Crystal record: Sn5GeSi6C4 (Fmm2)

This crystal was modelled from Ge3Si3C2 (Pmm2; itself made from Si by substitution) by replacing 83.3% of the Ge by Sn in an ordered pattern.

VASP relaxed the cell in r2SCAN, with PBE PAW potentials (C, Si, Ge_d, Sn_d), a 520 eV cutoff, Gaussian smearing of 0.1 eV. A copy was also relaxed with PBEsol (VASP) and the machine-learned potential MACE-MPA-0.

Computing times, on virtual CPUs of a shared AMD EPYC server
Method | k-points | One run
r2SCAN (VASP) | 6×6×6 | not given
r2SCAN (GPAW) | 6×6×6 | 58 min on 8 CPUs
PBEsol (VASP) | 6×6×6 | not given
TM (VASP) | 6×6×6 | not given
HSE06 (VASP) | 3×3×3 | not given
MACE-MPA-0 | n/a | under 1 s on 1 CPU
One run is the wall time to compute the 16-atom cell from scratch, at fixed geometry with those k-points, plus any analysis of its bands, orbitals and charges, which differs between methods.

The formation energy's elemental references include diamond-cubic C. The density of states is a broadened average over interpolated bands, and can be 20% or more from the value at the Fermi level itself.

Formation energy (eV/atom): r2SCAN gives 0.579, PBEsol gives 0.568, MACE-MPA-0 gives 0.455
Volume per atom (Å³): r2SCAN gives 18.72, PBEsol gives 18.45, MACE-MPA-0 gives 18.75
Bulk modulus (GPa): MACE-MPA-0 gives 89
Density of states within 0.4 eV of E_F (states/eV per atom): r2SCAN gives 0.17, PBEsol gives 0.26

It has no band gap in r2SCAN.

At 0 K, MACE-MPA-0 finds no imaginary vibration in a supercell of 64 atoms. In r2SCAN it is unstable against its elements.

data_Sn5GeSi6C4
_symmetry_space_group_name_H-M 'Fmm2'
_symmetry_Int_Tables_number 42
_cell_length_a 7.36
_cell_length_b 7.548
_cell_length_c 21.562
_cell_angle_alpha 90
_cell_angle_beta 90
_cell_angle_gamma 90
loop_
_atom_site_label
_atom_site_fract_x
_atom_site_fract_y
_atom_site_fract_z
C1 0.2342 0 0.3273
C2 0 0.2334 0.4297
Si1 0 0.2572 0.1904
Si2 0 0 0.6263
Si3 0 0 0.1336
Si4 0.25 0.25 0.4729
Sn1 0 0 0.879
Ge1 0 0 0.3782
Sn2 0.25 0.25 0.2709
Sn3 0.2403 0 0.0502